NaBiS2 (Cmmm)

This crystal was modelled from NaBiS2 (Fdd2) by rearranging the Na and Bi atoms into a pattern of space group Cmmm.

How was it computed?
VASP relaxed the cell in PBE, with PBE PAW potentials (Na_pv, S, Bi_d), a 450 eV cutoff, Gaussian smearing of 0.02 eV. That geometry also served for the hybrid HSE06@PBE (GPAW).

Computing times, on virtual CPUs of a shared server
Method | k-points | One run
PBE (VASP) | 4×4×3 | not given
r2SCAN (VASP) | 4×4×3 | not given
HSE06@PBE (GPAW) | 2×2×2 | 3.2 min on 4 CPUs
One run is the wall time to compute the 16-atom cell from scratch, at fixed geometry with those k-points, plus any analysis of its bands, orbitals and charges, which differs between methods.

Spin-orbit coupling is left out of the properties listed below, though the crystal holds Bi. The formation energy's elemental references include the S8 molecule.

Where are the atoms?
The crystal is orthorhombic (Cmmm). Its primitive cell in POSCAR format:
NaBiS2
1.0
0.007 5.7426 -4.1033
-0.007 5.7426 4.1033
8.2549 0 0.0142
Na Bi S
4 4 8
Direct
0.2501 0.2499 0.7417
0.2501 0.7499 0.5
0.7501 0.2499 0.5
0.2501 0.2499 0.2583
0.7501 0.7499 0.2633
0.7501 0.2499 0
0.2501 0.7499 0
0.7501 0.7499 0.7367
0.985 0.515 0.5
0.4997 0.0003 0
0.0005 0.4995 0
0.5152 0.9848 0.5
0.9968 0.9967 0.7615
0.5033 0.5032 0.2385
0.9968 0.9967 0.2385
0.5033 0.5032 0.7615

What is known of its stability?
At 0 K, the machine-learned potential PET-OMAD-S finds a vibration that is very soft or unstable. In PBE another ordering, of space group C2/m, lies 9 meV/atom lower.

What does the calculation predict?
Property | PBE | HSE06@PBE
Band gap (eV) | 1.07 | 1.68
Formation energy (eV/atom) | −0.740 | n/a
Volume per atom (Å³) | 24.31 | n/a

In PBE the gap is nearly direct in this ordered cell; the valence edge is mainly S p and Bi s; the conduction edge is mainly Bi p.

What has been measured?
The measured band gap is 1.4 eV (Huang et al., 2022; one of 2 reports; on samples of about this composition whose sites are disordered), while HSE06@PBE gives 1.68 eV.